Relaxed structures: GeSiO4

Films of GeSiO4 with (110) faces were cut to different thicknesses. Each has the bulk's composition, and bare surfaces. Indices refer to the conventional cell of the ordered crystal (I41md). On the tetragonal axes of the simpler crystal in which Si and Ge aren't told apart, (110) is of the type {100}. The in-plane lattice was held at the bulk's, and all atoms relaxed.

The (110) surface of GeSiO4 (I41md), 4.4 Å film, relaxed in PBE (VASP):
12
Lattice="5.1842 0 0 -2.154 4.7155 0 0 0 16.871" pbc="T T F"
O -0.533 1.889 6.442
O 1.1 4.414 6.402
Ge -0.12 3.422 7.31
Si 3.509 1.064 7.421
O 1.836 0.577 8.015
O 3.299 2.78 8.119
O 4.376 0.422 8.752
O 0.759 2.935 8.856
Si 2.432 3.422 9.45
Ge 0.957 1.065 9.561
O -1.61 4.247 10.429
O 2.177 2.056 10.469

The (110) surface of GeSiO4 (I41md), 6.5 Å film, relaxed in PBE (VASP):
18
Lattice="5.1842 0 0 -2.154 4.7155 0 0 0 19.0517" pbc="T T F"
O -0.626 1.939 6.44
O 0.995 4.485 6.401
Ge -0.235 3.487 7.302
Si 3.42 1.126 7.431
O 1.796 0.589 8.08
O 3.26 2.831 8.169
O 4.391 0.424 8.713
O 0.798 2.905 8.73
Ge 0.763 1.188 9.526
Si 2.265 3.525 9.526
O 2.31 1.932 10.322
O -1.439 4.17 10.338
O 1.22 4.141 10.883
O -0.21 1.878 10.971
Si -0.397 3.579 11.621
Ge 3.269 1.236 11.75
O 2.024 0.237 12.612
O 3.666 2.768 12.65

The (110) surface of GeSiO4 (I41md), 8.7 Å film, relaxed in PBE (VASP):
24
Lattice="5.1842 0 0 -2.154 4.7155 0 0 0 21.2324" pbc="T T F"
O -0.581 1.914 6.432
O 1.046 4.453 6.39
Ge -0.179 3.457 7.297
Si 3.465 1.095 7.419
O 1.839 0.562 8.065
O 3.315 2.794 8.171
O 4.426 0.393 8.704
O 0.851 2.877 8.725
Ge 0.809 1.148 9.521
Si 2.331 3.49 9.508
O 2.298 1.93 10.351
O -1.439 4.178 10.355
O -0.294 1.93 10.881
O 1.153 4.178 10.877
Ge 3.401 1.148 11.712
Si -0.261 3.49 11.724
O 1.834 0.393 12.528
O 3.443 2.877 12.507
O 0.722 2.794 13.061
O 4.431 0.562 13.168
Si 0.873 1.095 13.813
Ge 2.413 3.457 13.935
O 2.011 1.914 14.801
O -1.546 4.453 14.842
